Relaxed structures: GaAlAsSb

Biaxial strain was applied to GaAlAsSb in the (0001) plane. Positive strain is tensile. Indices refer to the conventional cell of the ordered crystal (R3m). The atoms and the rest of the lattice relaxed, so that the only stress is the imposed one.

GaAlAsSb (R3m), -0.8% biaxial strain in the (0001) plane, relaxed in PBE (VASP):
{"group": "R3m", "cell": {"a": 4.213, "c": 20.846}, "sites": [["Al", "3a", 0, 0, 0.0055], ["As", "3a", 0, 0, 0.1246], ["Ga", "3a", 0, 0, 0.4955], ["Sb", "3a", 0, 0, 0.6243]]}

GaAlAsSb (R3m), +0.8% biaxial strain in the (0001) plane, relaxed in PBE (VASP):
{"group": "R3m", "cell": {"a": 4.28, "c": 20.685}, "sites": [["Al", "3a", 0, 0, 0.0048], ["As", "3a", 0, 0, 0.1249], ["Ga", "3a", 0, 0, 0.4952], ["Sb", "3a", 0, 0, 0.6251]]}

GaAlAsSb (R3m), +1.6% biaxial strain in the (0001) plane, relaxed in PBE (VASP):
{"group": "R3m", "cell": {"a": 4.314, "c": 20.608}, "sites": [["Al", "3a", 0, 0, 0.0045], ["As", "3a", 0, 0, 0.125], ["Ga", "3a", 0, 0, 0.495], ["Sb", "3a", 0, 0, 0.6255]]}

GaAlAsSb (R3m), +1.6% biaxial strain in the (0001) plane, other dimensions held, relaxed in PBE (VASP):
{"group": "R3m", "cell": {"a": 4.314, "c": 20.764}, "sites": [["Al", "3a", 0, 0, 0.0047], ["As", "3a", 0, 0, 0.1248], ["Ga", "3a", 0, 0, 0.4952], ["Sb", "3a", 0, 0, 0.6254]]}
